Relaxed structures: Cu2ZnSnS4

In Cu2ZnSnS4, every Sn atom was replaced by Si, Ge or Pb. Each began in the structure of Cu2ZnSnS4, and the atoms and the lattice relaxed within its symmetry.

Cu2ZnPbS4 (I-4), relaxed in r2SCAN:
{"group": "I-4", "cell": {"a": 5.488, "c": 10.967}, "sites": [["Cu", "2a", 0, 0, 0], ["Cu", "2d", 0, 0.5, 0.75], ["Pb", "2c", 0, 0.5, 0.25], ["S", "8g", 0.2214, 0.7293, 0.8844], ["Zn", "2b", 0, 0, 0.5]]}

Cu2ZnPbS4 (I-4), relaxed in PBEsol:
{"group": "I-4", "cell": {"a": 5.444, "c": 10.891}, "sites": [["Cu", "2a", 0, 0, 0], ["Cu", "2d", 0, 0.5, 0.75], ["Pb", "2c", 0, 0.5, 0.25], ["S", "8g", 0.2178, 0.7278, 0.8851], ["Zn", "2b", 0, 0, 0.5]]}

Cu2ZnGeS4 (I-4), held on the lattice of Cu2ZnSnS4, relaxed in r2SCAN:
{"group": "I-4", "cell": {"a": 5.414, "c": 10.824}, "sites": [["Cu", "2a", 0, 0, 0], ["Cu", "2d", 0, 0.5, 0.75], ["Ge", "2c", 0, 0.5, 0.25], ["S", "8g", 0.241, 0.2521, 0.1276], ["Zn", "2b", 0, 0, 0.5]]}

Cu2ZnGeS4 (I-4), held on the lattice of Cu2ZnSnS4, relaxed in PBEsol:
{"group": "I-4", "cell": {"a": 5.374, "c": 10.754}, "sites": [["Cu", "2a", 0, 0, 0], ["Cu", "2d", 0, 0.5, 0.75], ["Ge", "2c", 0, 0.5, 0.25], ["S", "8g", 0.2432, 0.2469, 0.1267], ["Zn", "2b", 0, 0, 0.5]]}
